Relaxed structures: AgInTe2

In AgInTe2, one Ag atom in 8 was replaced by Ti, Fe or Mo. All runs used one cell of 32 atoms, in which the atoms and the lattice relaxed.

Ti substituting for Ag in AgInTe2 (I-42d), 1 in 8, spin-polarized, relaxed in r2SCAN:
{"group": "I-4", "cell": {"a": 9.233, "c": 25.883}, "sites": [["Ag", "2a", 0, 0, 0], ["Ag", "2b", 0, 0, 0.5], ["Ag", "2c", 0, 0.5, 0.25], ["Ag", "8g", 0.2466, 0.2479, 0.8743], ["In", "4e", 0, 0, 0.2476], ["In", "4f", 0, 0.5, 0.0016], ["In", "8g", 0.2482, 0.7517, 0.8772], ["Te", "8g", 0.0006, 0.2547, 0.1868], ["Te", "8g", 0.0007, 0.745, 0.6877], ["Te", "8g", 0.0043, 0.2491, 0.9388], ["Te", "8g", 0.0049, 0.2463, 0.4368], ["Ti", "2d", 0, 0.5, 0.75]]}

Ti substituting for Ag in AgInTe2 (I-42d), 1 in 8, spin-polarized, relaxed in PBEsol:
{"group": "I-4", "cell": {"a": 9.113, "c": 25.675}, "sites": [["Ag", "2a", 0, 0, 0], ["Ag", "2b", 0, 0, 0.5], ["Ag", "2c", 0, 0.5, 0.25], ["Ag", "8g", 0.2457, 0.7534, 0.1253], ["In", "4e", 0, 0, 0.2497], ["In", "4f", 0, 0.5, 0.002], ["In", "8g", 0.247, 0.7513, 0.8769], ["Te", "8g", 0.0012, 0.7439, 0.1872], ["Te", "8g", 0.0053, 0.7358, 0.6874], ["Te", "8g", 0.007, 0.2466, 0.9391], ["Te", "8g", 0.0071, 0.243, 0.4366], ["Ti", "2d", 0, 0.5, 0.75]]}

Fe substituting for Ag in AgInTe2 (I-42d), 1 in 8, spin-polarized, relaxed in r2SCAN:
{"group": "I-4", "cell": {"a": 9.175, "c": 25.695}, "sites": [["Ag", "2a", 0, 0, 0], ["Ag", "2b", 0, 0, 0.5], ["Ag", "2c", 0, 0.5, 0.25], ["Ag", "8g", 0.2454, 0.7473, 0.6264], ["Fe", "2d", 0, 0.5, 0.75], ["In", "4e", 0, 0, 0.2492], ["In", "4f", 0, 0.5, 0.0023], ["In", "8g", 0.2469, 0.7473, 0.8747], ["Te", "8g", 0.0009, 0.7372, 0.6913], ["Te", "8g", 0.0015, 0.7478, 0.1869], ["Te", "8g", 0.0024, 0.2455, 0.4358], ["Te", "8g", 0.0032, 0.2501, 0.9384]]}

Fe substituting for Ag in AgInTe2 (I-42d), 1 in 8, spin-polarized, relaxed in PBEsol:
{"group": "I-4", "cell": {"a": 9.055, "c": 25.507}, "sites": [["Ag", "2a", 0, 0, 0], ["Ag", "2b", 0, 0, 0.5], ["Ag", "2c", 0, 0.5, 0.25], ["Ag", "8g", 0.2453, 0.7465, 0.6266], ["Fe", "2d", 0, 0.5, 0.75], ["In", "4e", 0, 0, 0.2494], ["In", "4f", 0, 0.5, 0.0029], ["In", "8g", 0.246, 0.7464, 0.8745], ["Te", "8g", 0.0039, 0.7452, 0.1868], ["Te", "8g", 0.0042, 0.7312, 0.6919], ["Te", "8g", 0.0052, 0.242, 0.4354], ["Te", "8g", 0.0061, 0.2479, 0.9386]]}

Mo substituting for Ag in AgInTe2 (I-42d), 1 in 8, relaxed in r2SCAN:
{"group": "I-4", "cell": {"a": 9.211, "c": 25.795}, "sites": [["Ag", "2a", 0, 0, 0], ["Ag", "2b", 0, 0, 0.5], ["Ag", "2c", 0, 0.5, 0.25], ["Ag", "8g", 0.2443, 0.7546, 0.125], ["In", "4e", 0, 0, 0.2501], ["In", "4f", 0, 0.5, 0.0032], ["In", "8g", 0.2455, 0.7464, 0.8755], ["Mo", "2d", 0, 0.5, 0.75], ["Te", "8g", 0.0024, 0.2523, 0.1871], ["Te", "8g", 0.0035, 0.2502, 0.9395], ["Te", "8g", 0.0036, 0.2442, 0.4357], ["Te", "8g", 0.0078, 0.7294, 0.69]]}

Mo substituting for Ag in AgInTe2 (I-42d), 1 in 8, relaxed in PBEsol:
{"group": "I-4", "cell": {"a": 9.103, "c": 25.599}, "sites": [["Ag", "2a", 0, 0, 0], ["Ag", "2b", 0, 0, 0.5], ["Ag", "2c", 0, 0.5, 0.25], ["Ag", "8g", 0.2436, 0.7549, 0.1246], ["In", "4e", 0, 0, 0.25], ["In", "4f", 0, 0.5, 0.0031], ["In", "8g", 0.2455, 0.2535, 0.6247], ["Mo", "2d", 0, 0.5, 0.75], ["Te", "8g", 0, 0.7448, 0.1871], ["Te", "8g", 0.0054, 0.2477, 0.9394], ["Te", "8g", 0.0068, 0.2415, 0.4359], ["Te", "8g", 0.0123, 0.7278, 0.6899]]}
